Relaxed structures: Mn3FePt2Ni6

One point defect at a time was put into Mn3FePt2Ni6: Ni vacancy (site 3 of 3); Mn-on-Ni antisite (site 3 of 3); Mn-on-Pt antisite (next to 1 Fe, 3 Mn and 8 Ni). The perfect cell has 24 atoms. Its lattice was held, and the atoms relaxed.

A neutral Ni vacancy (site 3 of 3) in Mn3FePt2Ni6 (Pmm2), 24-atom cell, spin-polarized, relaxed in PBEsol:
23
Lattice="-3.5702 5.1246 0 -3.5702 -5.1246 0 3.5702 0 7.7529" pbc="T T T"
Mn -3.624 -2.588 0.026
Mn -3.516 2.536 0.026
Ni -5.355 -1.253 1.241
Ni -1.785 -1.257 1.243
Ni -5.355 1.252 1.228
Ni -1.785 1.245 1.276
Pt -3.569 -2.557 2.57
Mn -3.564 0.003 2.565
Mn -0.006 0.003 2.565
Pt -3.572 2.567 2.57
Ni -1.785 -3.853 3.817
Ni -1.785 -1.249 3.908
Ni -1.785 1.29 3.916
Ni -1.785 3.85 3.885
Mn -0.041 -2.555 5.168
Pt -3.645 0.036 5.225
Pt 0.074 0.036 5.225
Mn 0.041 2.57 5.168
Ni 1.785 -1.359 6.498
Ni -1.785 -1.246 6.493
Ni -1.785 1.279 6.504
Fe 0.047 -0.019 7.707
Fe 3.523 -0.019 7.707

A neutral Ni vacancy (site 3 of 3) in Mn3FePt2Ni6 (Pmm2), 24-atom cell, spin-polarized, relaxed in r2SCAN:
23
Lattice="-3.536 5.2821 0 -3.536 -5.2821 0 3.536 0 7.9327" pbc="T T T"
Mn -3.594 -2.661 0.043
Mn -3.478 2.621 0.043
Ni -5.304 -1.276 1.276
Ni -1.768 -1.297 1.255
Ni -5.304 1.274 1.254
Ni -1.768 1.257 1.297
Pt -3.532 -2.641 2.635
Mn -3.522 -0.008 2.632
Mn -0.014 -0.008 2.632
Pt -3.54 2.641 2.635
Ni -1.768 -4 3.872
Ni -1.768 -1.27 4.012
Ni -1.768 1.332 4.022
Ni -1.768 3.955 3.964
Mn -0.062 -2.647 5.28
Pt -3.63 0.03 5.341
Pt 0.094 0.03 5.341
Mn 0.062 2.635 5.28
Ni 1.768 -1.389 6.649
Ni -1.768 -1.213 6.668
Ni -1.768 1.324 6.658
Fe 0.042 -0.009 7.874
Fe 3.494 -0.009 7.874

A neutral Mn-on-Ni antisite (site 3 of 3) in Mn3FePt2Ni6 (Pmm2), 24-atom cell, spin-polarized, relaxed in PBEsol (doubtful):
24
Lattice="-3.5702 5.1246 0 -3.5702 -5.1246 0 3.5702 0 7.7529" pbc="T T T"
Mn -3.575 -2.573 0.036
Mn -3.566 2.552 0.036
Ni -5.355 -1.261 1.251
Ni -1.785 -1.256 1.253
Ni -1.785 1.248 1.25
Ni -5.355 1.252 1.254
Pt -3.573 -2.565 2.569
Mn -3.569 -0.001 2.564
Mn -0.001 -0.001 2.564
Pt -3.568 2.56 2.569
Ni -1.785 -3.839 3.872
Ni -1.785 -1.28 3.871
Ni -1.785 1.281 3.879
Ni -1.785 3.85 3.877
Mn 0.003 -2.55 5.168
Pt -3.572 0.006 5.193
Pt 0.002 0.006 5.193
Mn -0.003 2.574 5.168
Ni -1.785 -1.284 6.5
Ni 1.785 -1.292 6.511
Ni -1.785 1.297 6.505
Mn 1.785 1.313 6.493
Fe -3.558 -0.018 7.729
Fe -0.012 -0.018 7.729

A neutral Mn-on-Ni antisite (site 3 of 3) in Mn3FePt2Ni6 (Pmm2), 24-atom cell, spin-polarized, relaxed in r2SCAN (doubtful):
24
Lattice="-3.536 5.2821 0 -3.536 -5.2821 0 3.536 0 7.9327" pbc="T T T"
Mn -3.442 -2.631 0.074
Mn -3.63 2.651 0.074
Ni -1.768 1.305 1.224
Ni -5.304 -1.321 1.264
Ni -1.768 -1.229 1.298
Ni -5.304 1.253 1.323
Pt -3.542 -2.645 2.63
Mn -3.521 0 2.645
Mn -0.015 0 2.645
Pt -3.53 2.638 2.63
Ni -1.768 1.317 3.947
Ni -1.768 -3.962 3.955
Ni -1.768 -1.357 3.966
Ni -1.768 4.026 3.955
Mn 0.092 -2.6 5.251
Pt -3.501 0.011 5.315
Pt -0.035 0.011 5.315
Mn -0.092 2.682 5.251
Ni -1.768 -1.415 6.627
Mn 1.768 1.318 6.627
Ni 1.768 -1.3 6.666
Ni -1.768 1.315 6.679
Fe -3.442 -0.034 7.916
Fe -0.094 -0.034 7.916

A neutral Mn-on-Pt antisite (next to 1 Fe, 3 Mn and 8 Ni) in Mn3FePt2Ni6 (Pmm2), 24-atom cell, spin-polarized, relaxed in PBEsol:
{"group": "Fmm2", "cell": {"a": 7.14, "b": 10.249, "c": 15.506}, "sites": [["Fe", "4a", 0, 0, 0.0034], ["Fe", "4a", 0, 0, 0.5003], ["Mn", "4a", 0, 0, 0.3359], ["Mn", "4a", 0, 0, 0.6623], ["Mn", "4a", 0, 0, 0.8348], ["Mn", "8c", 0, 0.2471, 0.4981], ["Mn", "8c", 0, 0.2476, 0.1672], ["Ni", "16e", 0.2439, 0.1241, 0.7482], ["Ni", "16e", 0.2463, 0.1252, 0.5819], ["Ni", "16e", 0.2479, 0.1229, 0.9196], ["Pt", "4a", 0, 0, 0.1659], ["Pt", "8c", 0, 0.2495, 0.3338]]}

A neutral Mn-on-Pt antisite (next to 1 Fe, 3 Mn and 8 Ni) in Mn3FePt2Ni6 (Pmm2), 24-atom cell, spin-polarized, relaxed in r2SCAN:
{"group": "Fmm2", "cell": {"a": 7.072, "b": 10.564, "c": 15.865}, "sites": [["Fe", "4a", 0, 0, 0.0045], ["Fe", "4a", 0, 0, 0.4986], ["Mn", "4a", 0, 0, 0.3313], ["Mn", "4a", 0, 0, 0.6668], ["Mn", "4a", 0, 0, 0.8371], ["Mn", "8c", 0, 0.2451, 0.1679], ["Mn", "8c", 0, 0.2479, 0.9972], ["Ni", "16e", 0.2396, 0.1236, 0.5815], ["Ni", "16e", 0.2452, 0.1234, 0.7489], ["Ni", "16e", 0.2485, 0.1214, 0.4195], ["Pt", "4a", 0, 0, 0.164], ["Pt", "8c", 0, 0.2491, 0.8339]]}
